Relaxed structures: TaNb3CN3

In TaNb3CN3, every Nb atom was replaced by Ti, V or Zr. Each began in the structure of TaNb3CN3, and the atoms and the lattice relaxed within its symmetry.

TaNb3CN3 (P4mm), relaxed in PBEsol (our DFT code):
{"group": "P4mm", "cell": {"a": 3.087, "c": 8.928}, "sites": [["C", "1a", 0, 0, 0.5065], ["N", "1a", 0, 0, 0.0126], ["N", "1b", 0.5, 0.5, 0.2421], ["N", "1b", 0.5, 0.5, 0.7418], ["Nb", "1a", 0, 0, 0.7556], ["Nb", "1b", 0.5, 0.5, 0.4951], ["Nb", "1b", 0.5, 0.5, 0.9847], ["Ta", "1a", 0, 0, 0.2616]]}

TaNb3CN3 (P4mm), relaxed in vdW-DF3-opt2 (Quantum ESPRESSO):
{"group": "P4mm", "cell": {"a": 3.101, "c": 8.984}, "sites": [["C", "1a", 0, 0, 0.5068], ["N", "1a", 0, 0, 0.0134], ["N", "1b", 0.5, 0.5, 0.2416], ["N", "1b", 0.5, 0.5, 0.7412], ["Nb", "1a", 0, 0, 0.7558], ["Nb", "1b", 0.5, 0.5, 0.4948], ["Nb", "1b", 0.5, 0.5, 0.9839], ["Ta", "1a", 0, 0, 0.2625]]}

TaNb3CN3 (P4mm), relaxed in HSE06 (our DFT code):
{"group": "P4mm", "cell": {"a": 3.083, "c": 8.977}, "sites": [["C", "1a", 0, 0, 0.5066], ["N", "1a", 0, 0, 0.0138], ["N", "1b", 0.5, 0.5, 0.2414], ["N", "1b", 0.5, 0.5, 0.7408], ["Nb", "1a", 0, 0, 0.7576], ["Nb", "1b", 0.5, 0.5, 0.4949], ["Nb", "1b", 0.5, 0.5, 0.9817], ["Ta", "1a", 0, 0, 0.2632]]}

TaTi3CN3 (P4mm), relaxed in PBEsol (our DFT code):
{"group": "P4mm", "cell": {"a": 3.028, "c": 8.528}, "sites": [["C", "1a", 0, 0, 0.5033], ["N", "1a", 0, 0, 0.9963], ["N", "1b", 0.5, 0.5, 0.2488], ["N", "1b", 0.5, 0.5, 0.7509], ["Ta", "1a", 0, 0, 0.2529], ["Ti", "1a", 0, 0, 0.7493], ["Ti", "1b", 0.5, 0.5, 0.5075], ["Ti", "1b", 0.5, 0.5, 0.9911]]}

TaTi3CN3 (P4mm), relaxed in HSE06 (our DFT code):
{"group": "P4mm", "cell": {"a": 3.023, "c": 8.581}, "sites": [["C", "1a", 0, 0, 0.5034], ["N", "1a", 0, 0, 0.9956], ["N", "1b", 0.5, 0.5, 0.2487], ["N", "1b", 0.5, 0.5, 0.7516], ["Ta", "1a", 0, 0, 0.2532], ["Ti", "1a", 0, 0, 0.7481], ["Ti", "1b", 0.5, 0.5, 0.5071], ["Ti", "1b", 0.5, 0.5, 0.9924]]}

TaV3CN3 (P4mm), unstable to distortion according to a learned potential, relaxed in PBEsol (our DFT code):
{"group": "P4mm", "cell": {"a": 2.955, "c": 8.401}, "sites": [["C", "1a", 0, 0, 0.5088], ["N", "1a", 0, 0, 0.9961], ["N", "1b", 0.5, 0.5, 0.247], ["N", "1b", 0.5, 0.5, 0.7487], ["Ta", "1a", 0, 0, 0.2554], ["V", "1a", 0, 0, 0.7499], ["V", "1b", 0.5, 0.5, 0.5128], ["V", "1b", 0.5, 0.5, 0.9813]]}

TaV3CN3 (P4mm), unstable to distortion according to a learned potential, relaxed in HSE06 (our DFT code):
{"group": "P4mm", "cell": {"a": 2.955, "c": 8.388}, "sites": [["C", "1a", 0, 0, 0.5074], ["N", "1a", 0, 0, 0.9947], ["N", "1b", 0.5, 0.5, 0.2465], ["N", "1b", 0.5, 0.5, 0.7492], ["Ta", "1a", 0, 0, 0.2546], ["V", "1a", 0, 0, 0.7489], ["V", "1b", 0.5, 0.5, 0.516], ["V", "1b", 0.5, 0.5, 0.9826]]}

TaZr3CN3 (P4mm), relaxed in PBEsol (our DFT code):
{"group": "P4mm", "cell": {"a": 3.21, "c": 9.036}, "sites": [["C", "1a", 0, 0, 0.4938], ["N", "1a", 0, 0, 0.004], ["N", "1b", 0.5, 0.5, 0.2494], ["N", "1b", 0.5, 0.5, 0.7519], ["Ta", "1a", 0, 0, 0.2538], ["Zr", "1a", 0, 0, 0.7477], ["Zr", "1b", 0.5, 0.5, 0.0028], ["Zr", "1b", 0.5, 0.5, 0.4966]]}

TaZr3CN3 (P4mm), relaxed in vdW-DF3-opt2 (Quantum ESPRESSO):
{"group": "P4mm", "cell": {"a": 3.226, "c": 9.081}, "sites": [["C", "1a", 0, 0, 0.4941], ["N", "1a", 0, 0, 0.0037], ["N", "1b", 0.5, 0.5, 0.2494], ["N", "1b", 0.5, 0.5, 0.752], ["Ta", "1a", 0, 0, 0.2542], ["Zr", "1a", 0, 0, 0.7472], ["Zr", "1b", 0.5, 0.5, 0.003], ["Zr", "1b", 0.5, 0.5, 0.4964]]}

TaZr3CN3 (P4mm), relaxed in HSE06 (our DFT code):
{"group": "P4mm", "cell": {"a": 3.213, "c": 9.087}, "sites": [["C", "1a", 0, 0, 0.4935], ["N", "1a", 0, 0, 0.0038], ["N", "1b", 0.5, 0.5, 0.2493], ["N", "1b", 0.5, 0.5, 0.7528], ["Ta", "1a", 0, 0, 0.2546], ["Zr", "1a", 0, 0, 0.7465], ["Zr", "1b", 0.5, 0.5, 0.0042], ["Zr", "1b", 0.5, 0.5, 0.4953]]}

TaV3CN3 (P4mm), held on the lattice of TaNb3CN3, spin-polarized, relaxed in r2SCAN (our DFT code) (doubtful):
{"group": "P4mm", "cell": {"a": 3.096, "c": 9.058}, "sites": [["C", "1a", 0, 0, 0.5], ["N", "1a", 0, 0, 0.016], ["N", "1b", 0.5, 0.5, 0.2557], ["N", "1b", 0.5, 0.5, 0.7537], ["Ta", "1a", 0, 0, 0.2644], ["V", "1a", 0, 0, 0.7241], ["V", "1b", 0.5, 0.5, 0.5053], ["V", "1b", 0.5, 0.5, 0.9808]]}

TaV3CN3 (P4mm), held on the lattice of TaNb3CN3, spin-polarized, relaxed in PBEsol (our DFT code):
{"group": "P4mm", "cell": {"a": 3.088, "c": 8.926}, "sites": [["C", "1a", 0, 0, 0.5088], ["N", "1a", 0, 0, 0.003], ["N", "1b", 0.5, 0.5, 0.2614], ["N", "1b", 0.5, 0.5, 0.7457], ["Ta", "1a", 0, 0, 0.2696], ["V", "1a", 0, 0, 0.734], ["V", "1b", 0.5, 0.5, 0.5158], ["V", "1b", 0.5, 0.5, 0.9617]]}
